Relaxed structures: SnO

In a sheet of SnO, every Sn atom was replaced by Ni, Cu or Pb. Each began in the structure of SnO, and the atoms and the in-plane lattice relaxed within its symmetry.

A sheet of PbO, relaxed in PBEsol (GPAW):
4
Lattice="3.9538 0 0 0 3.9538 0 0 0 15.4387" pbc="T T F"
Pb 1.977 0 6.521
O 0 0 7.719
O 1.977 1.977 7.719
Pb 0 1.977 8.918

A sheet of CuO, held on the lattice of SnO, relaxed in PBEsol (GPAW) (doubtful):
4
Lattice="3.7692 0 0 0 3.7692 0 0 0 15.3233" pbc="T T F"
Cu 1.885 0 7.349
O 0 0 7.662
O 1.885 1.885 7.662
Cu 0 1.885 7.975
